Relaxed structures: Ta3Al5

One point defect at a time was put into Ta3Al5: Al vacancy (site 2 of 4); Al vacancy (site 3 of 4). The perfect cell has 32 atoms. Its lattice was held, and the atoms relaxed.

A neutral Al vacancy (site 2 of 4) in Ta3Al5 (Pmmm), 32-atom cell, relaxed in PBE (GPAW):
{"group": "Fmmm", "cell": {"a": 8.167, "b": 15.477, "c": 16.632}, "sites": [["Al", "4a", 0, 0, 0], ["Al", "8c", 0, 0.25, 0.25], ["Al", "8h", 0, 0.2441, 0], ["Al", "8i", 0, 0, 0.2517], ["Al", "16m", 0, 0.1236, 0.3719], ["Al", "16m", 0, 0.1244, 0.1291], ["Al", "16o", 0.2371, 0.1213, 0.5], ["Ta", "16j", 0.25, 0.25, 0.1154], ["Ta", "16k", 0.25, 0.1257, 0.25], ["Ta", "16n", 0.2476, 0, 0.3812]]}

A neutral Al vacancy (site 3 of 4) in Ta3Al5 (Pmmm), 32-atom cell, relaxed in PBE (GPAW):
{"group": "Fmmm", "cell": {"a": 8.167, "b": 15.477, "c": 16.632}, "sites": [["Al", "4b", 0, 0, 0.5], ["Al", "8h", 0, 0.2483, 0], ["Al", "16j", 0.25, 0.25, 0.1287], ["Al", "16k", 0.25, 0.1252, 0.25], ["Al", "16n", 0.2487, 0, 0.129], ["Al", "16o", 0.2427, 0.1197, 0], ["Ta", "8c", 0, 0.25, 0.25], ["Ta", "8i", 0, 0, 0.2489], ["Ta", "16m", 0, 0.1252, 0.3848], ["Ta", "16m", 0, 0.1259, 0.1175]]}
